Relaxed structures: GeSe

Sheets with different numbers of (100) layers were taken from layered GeSe, stacked as in the bulk. Each sheet stands free in vacuum, and its atoms and in-plane lattice relaxed.

GeSe (Pnma), relaxed in rev-vdW-DF2 (VASP):
{"group": "Pnma", "cell": {"a": 11.004, "b": 3.891, "c": 4.381}, "sites": [["Ge", "4c", 0.1236, 0.25, 0.1127], ["Se", "4c", 0.145, 0.75, 0.5064]]}
